Relaxed structures: SnSeTe

In a sheet of SnSeTe, a fraction x of the Se atoms was replaced by S. Every composition used one cell of 12 atoms with 4 of these sites, and the atoms and the in-plane lattice relaxed.

A sheet of Sn4Se3STe4, relaxed in PBE (GPAW):
12
Lattice="0 -7.9001 0 6.9033 3.9501 0 0 0 16.5801" pbc="T T F"
Te 6.086 -3.95 6.516
Te 6.075 0 6.488
Se 2.689 -5.931 6.715
Se 2.689 -1.969 6.715
Sn 1.536 -3.95 8.243
Sn 4.882 -1.959 8.35
Sn 1.558 0 8.272
Sn 4.882 1.959 8.35
S 3.751 0 9.726
Se 3.727 -3.95 9.887
Te 0.348 -5.911 10.109
Te 0.348 -1.989 10.109

A sheet of Sn2SeSTe2, relaxed in PBE (GPAW):
12
Lattice="0.0032 -7.8569 0 6.863 3.9256 0 0 0 16.5581" pbc="T T F"
Te 6.045 -3.915 6.456
Te 6.054 -0.014 6.482
Se 2.689 -1.972 6.686
S 2.667 -5.888 6.848
Sn 1.558 -3.945 8.245
Sn 1.534 0.013 8.217
Sn 4.859 -1.98 8.341
Sn 4.835 1.978 8.313
S 3.729 -3.936 9.71
Se 3.704 0.005 9.872
Te 0.352 -5.909 10.102
Te 0.339 -1.953 10.076

A sheet of Sn4SeS3Te4, relaxed in PBE (GPAW):
12
Lattice="0 -7.8249 0 6.8181 3.9124 0 0 0 16.536" pbc="T T F"
Te 6.008 -3.912 6.423
Te 6.019 0 6.448
S 2.657 -5.863 6.821
S 2.657 -1.962 6.821
Sn 1.551 -3.912 8.222
Sn 1.53 0 8.195
Sn 4.807 -1.97 8.3
Sn 4.807 1.97 8.3
S 3.702 -3.912 9.691
Se 3.68 0 9.854
Te 0.339 -5.882 10.07
Te 0.339 -1.943 10.07

A sheet of SnSTe, relaxed in PBE (GPAW):
12
Lattice="0 -7.7927 0 6.772 3.8964 0 0 0 16.514" pbc="T T F"
Te 5.975 -3.896 6.432
Te 5.975 0 6.432
S 2.639 -5.845 6.818
S 2.639 -1.948 6.818
Sn 1.536 -3.896 8.214
Sn 1.536 0 8.214
Sn 4.771 -1.948 8.3
Sn 4.771 1.948 8.3
S 3.667 -3.896 9.696
S 3.667 0 9.696
Te 0.331 -5.845 10.082
Te 0.331 -1.948 10.082
